Relaxed structures: TiO2

In TiO2, every Ti atom was replaced by V, Zr or Hf. Each began in the structure of TiO2, and the atoms and the lattice relaxed within its symmetry.

VO2 (P3121), spin-polarized, relaxed in PBE (Quantum ESPRESSO):
{"group": "P3_121", "cell": {"a": 5.611, "c": 6.175}, "sites": [["O", "6c", 0.208, 0.7839, 0.4969], ["V", "3a", 0, 0.4977, "2/3"]]}

ZrO2 (P3121), relaxed in PBE (Quantum ESPRESSO):
{"group": "P3_121", "cell": {"a": 6.233, "c": 6.845}, "sites": [["O", "6c", 0.2122, 0.7823, 0.498], ["Zr", "3a", 0, 0.4984, "2/3"]]}

HfO2 (P3121), relaxed in PBE (Quantum ESPRESSO):
{"group": "P3_121", "cell": {"a": 6.191, "c": 6.798}, "sites": [["Hf", "3a", 0, 0.4988, "2/3"], ["O", "6c", 0.2126, 0.7832, 0.4985]]}

HfO2 (P3121), held on the lattice of TiO2, relaxed in PBE (Quantum ESPRESSO):
{"group": "P3_121", "cell": {"a": 5.75, "c": 6.319}, "sites": [["Hf", "3a", 0, 0.4441, "2/3"], ["O", "6c", 0.1063, 0.6967, 0.4317]]}
